Relaxed structures: LiBeIrCu

One point defect at a time was put into LiBeIrCu: Li-on-Be antisite; Be-on-Ir antisite. The perfect cell has 32 atoms. Its lattice was held, and the atoms relaxed.

LiBeIrCu (F-43m), relaxed in r2SCAN (VASP):
{"group": "F-43m", "cell": {"a": 5.549}, "sites": [["Be", "4b", 0, 0, 0.5], ["Cu", "4d", 0.25, 0.25, 0.75], ["Ir", "4c", 0.25, 0.25, 0.25], ["Li", "4a", 0, 0, 0]]}

LiBeIrCu (F-43m), relaxed in PBEsol (VASP):
{"group": "F-43m", "cell": {"a": 5.526}, "sites": [["Be", "4b", 0, 0, 0.5], ["Cu", "4d", 0.25, 0.25, 0.75], ["Ir", "4c", 0.25, 0.25, 0.25], ["Li", "4a", 0, 0, 0]]}

A neutral Li-on-Be antisite in LiBeIrCu (F-43m), 32-atom cell, relaxed in r2SCAN (VASP):
{"group": "F-43m", "cell": {"a": 11.099}, "sites": [["Be", "4c", 0.25, 0.25, 0.25], ["Be", "24f", 0, 0, 0.2502], ["Cu", "16e", 0.1233, 0.1233, 0.6233], ["Cu", "16e", 0.1259, 0.1259, 0.1259], ["Ir", "16e", 0.1212, 0.1212, 0.8788], ["Ir", "16e", 0.1256, 0.1256, 0.3744], ["Li", "4a", 0, 0, 0], ["Li", "4b", 0, 0, 0.5], ["Li", "4d", 0.25, 0.25, 0.75], ["Li", "24g", 0.0026, 0.25, 0.75]]}

A neutral Li-on-Be antisite in LiBeIrCu (F-43m), 32-atom cell, relaxed in PBEsol (VASP):
{"group": "F-43m", "cell": {"a": 11.053}, "sites": [["Be", "4c", 0.25, 0.25, 0.25], ["Be", "24f", 0, 0, 0.2503], ["Cu", "16e", 0.1234, 0.1234, 0.6234], ["Cu", "16e", 0.1257, 0.1257, 0.1257], ["Ir", "16e", 0.1214, 0.1214, 0.8786], ["Ir", "16e", 0.1255, 0.1255, 0.3745], ["Li", "4a", 0, 0, 0], ["Li", "4b", 0, 0, 0.5], ["Li", "4d", 0.25, 0.25, 0.75], ["Li", "24g", 0.0021, 0.25, 0.75]]}

A neutral Be-on-Ir antisite in LiBeIrCu (F-43m), 32-atom cell, relaxed in r2SCAN (VASP):
{"group": "F-43m", "cell": {"a": 11.099}, "sites": [["Be", "4a", 0, 0, 0], ["Be", "16e", 0.1256, 0.1256, 0.3744], ["Be", "16e", 0.13, 0.13, 0.87], ["Cu", "4c", 0.25, 0.25, 0.25], ["Cu", "4d", 0.25, 0.25, 0.75], ["Cu", "24f", 0, 0, 0.2482], ["Ir", "4b", 0, 0, 0.5], ["Ir", "24g", 0.0006, 0.25, 0.25], ["Li", "16e", 0.1221, 0.1221, 0.1221], ["Li", "16e", 0.1241, 0.1241, 0.6241]]}

A neutral Be-on-Ir antisite in LiBeIrCu (F-43m), 32-atom cell, relaxed in PBEsol (VASP):
{"group": "F-43m", "cell": {"a": 11.053}, "sites": [["Be", "4a", 0, 0, 0], ["Be", "16e", 0.1255, 0.1255, 0.3745], ["Be", "16e", 0.1297, 0.1297, 0.8703], ["Cu", "4c", 0.25, 0.25, 0.25], ["Cu", "4d", 0.25, 0.25, 0.75], ["Cu", "24f", 0, 0, 0.2489], ["Ir", "4b", 0, 0, 0.5], ["Ir", "24g", 0.0009, 0.25, 0.25], ["Li", "16e", 0.1215, 0.1215, 0.1215], ["Li", "16e", 0.1248, 0.1248, 0.6248]]}
